Relaxed structures: CdSe

In CdSe, a fraction x of the Cd atoms was replaced by Zn. Every composition used one cell of 8 atoms with 4 of these sites, and the atoms and the lattice relaxed.

CdSe (P42/mnm), relaxed in AM05 (VASP):
{"group": "P4_2/mnm", "cell": {"a": 7.449, "c": 4.335}, "sites": [["Cd", "4f", 0.1773, 0.1773, 0], ["Se", "4g", 0.1824, 0.8176, 0]]}

CdSe (P42/mnm), relaxed in vdW-DF3-opt2 (Quantum ESPRESSO):
{"group": "P4_2/mnm", "cell": {"a": 7.423, "c": 4.362}, "sites": [["Cd", "4f", 0.1783, 0.1783, 0], ["Se", "4g", 0.1833, 0.8167, 0]]}

CdSe (P42/mnm), relaxed in LAK (VASP):
{"group": "P4_2/mnm", "cell": {"a": 7.577, "c": 4.443}, "sites": [["Cd", "4f", 0.1777, 0.1777, 0], ["Se", "4g", 0.1839, 0.8161, 0]]}

CdSe (P42/mnm), relaxed in r2SCAN0 (our DFT code):
{"group": "P4_2/mnm", "cell": {"a": 7.417, "c": 4.356}, "sites": [["Cd", "4f", 0.1767, 0.1767, 0], ["Se", "4g", 0.1847, 0.8153, 0]]}

CdSe (P42/mnm), relaxed in WC (SIESTA):
{"group": "P4_2/mnm", "cell": {"a": 7.446, "c": 4.369}, "sites": [["Cd", "4f", 0.1782, 0.1782, 0], ["Se", "4g", 0.1827, 0.8173, 0]]}

ZnCdSe2 (Cmmm), relaxed in HSE06 (our DFT code):
{"group": "Cmmm", "cell": {"a": 9.948, "b": 10.507, "c": 4.185}, "sites": [["Cd", "4j", 0, 0.3225, 0.5], ["Se", "4h", 0.1951, 0.5, 0.5], ["Se", "4i", 0, 0.1732, 0], ["Zn", "4g", 0.1722, 0, 0]]}

ZnCdSe2 (Cmmm), relaxed in PBEsol (our DFT code):
{"group": "Cmmm", "cell": {"a": 9.83, "b": 10.424, "c": 4.135}, "sites": [["Cd", "4j", 0, 0.3225, 0.5], ["Se", "4h", 0.1952, 0.5, 0.5], ["Se", "4i", 0, 0.1724, 0], ["Zn", "4g", 0.1724, 0, 0]]}

ZnCdSe2 (Cmmm), relaxed in r2SCAN (our DFT code):
{"group": "Cmmm", "cell": {"a": 9.879, "b": 10.491, "c": 4.17}, "sites": [["Cd", "4j", 0, 0.3231, 0.5], ["Se", "4h", 0.197, 0.5, 0.5], ["Se", "4i", 0, 0.1734, 0], ["Zn", "4g", 0.1713, 0, 0]]}

ZnCdSe2 (Cmmm), relaxed in AM05 (VASP):
{"group": "Cmmm", "cell": {"a": 9.886, "b": 10.469, "c": 4.147}, "sites": [["Cd", "4j", 0, 0.3225, 0.5], ["Se", "4h", 0.1949, 0.5, 0.5], ["Se", "4i", 0, 0.1719, 0], ["Zn", "4g", 0.1723, 0, 0]]}

ZnCdSe2 (Cmmm), relaxed in vdW-DF3-opt2 (Quantum ESPRESSO):
{"group": "Cmmm", "cell": {"a": 9.839, "b": 10.477, "c": 4.159}, "sites": [["Cd", "4j", 0, 0.3222, 0.5], ["Se", "4h", 0.196, 0.5, 0.5], ["Se", "4i", 0, 0.1726, 0], ["Zn", "4g", 0.1725, 0, 0]]}

ZnCdSe2 (Cmmm), relaxed in LAK (VASP):
{"group": "Cmmm", "cell": {"a": 10.048, "b": 10.656, "c": 4.225}, "sites": [["Cd", "4j", 0, 0.3216, 0.5], ["Se", "4h", 0.1961, 0.5, 0.5], ["Se", "4i", 0, 0.1715, 0], ["Zn", "4g", 0.1731, 0, 0]]}

ZnCdSe2 (Cmmm), relaxed in r2SCAN0 (our DFT code):
{"group": "Cmmm", "cell": {"a": 9.86, "b": 10.442, "c": 4.165}, "sites": [["Cd", "4j", 0, 0.323, 0.5], ["Se", "4h", 0.1966, 0.5, 0.5], ["Se", "4i", 0, 0.1741, 0], ["Zn", "4g", 0.1715, 0, 0]]}

ZnCdSe2 (Cmmm), relaxed in WC (SIESTA):
{"group": "Cmmm", "cell": {"a": 9.891, "b": 10.487, "c": 4.2}, "sites": [["Cd", "4j", 0, 0.3217, 0.5], ["Se", "4h", 0.1946, 0.5, 0.5], ["Se", "4i", 0, 0.1739, 0], ["Zn", "4g", 0.1731, 0, 0]]}

ZnSe (P42/mnm), relaxed in AM05 (VASP):
{"group": "P4_2/mnm", "cell": {"a": 6.891, "c": 4.012}, "sites": [["Se", "4g", 0.1858, 0.8142, 0], ["Zn", "4f", 0.1739, 0.1739, 0]]}

ZnSe (P42/mnm), relaxed in vdW-DF3-opt2 (Quantum ESPRESSO):
{"group": "P4_2/mnm", "cell": {"a": 6.873, "c": 4.016}, "sites": [["Se", "4g", 0.1863, 0.8137, 0], ["Zn", "4f", 0.1746, 0.1746, 0]]}

ZnSe (P42/mnm), relaxed in LAK (VASP):
{"group": "P4_2/mnm", "cell": {"a": 6.986, "c": 4.093}, "sites": [["Se", "4g", 0.1864, 0.8136, 0], ["Zn", "4f", 0.1751, 0.1751, 0]]}

ZnSe (P42/mnm), relaxed in r2SCAN0 (our DFT code):
{"group": "P4_2/mnm", "cell": {"a": 6.881, "c": 4.028}, "sites": [["Se", "4g", 0.1875, 0.8125, 0], ["Zn", "4f", 0.1734, 0.1734, 0]]}
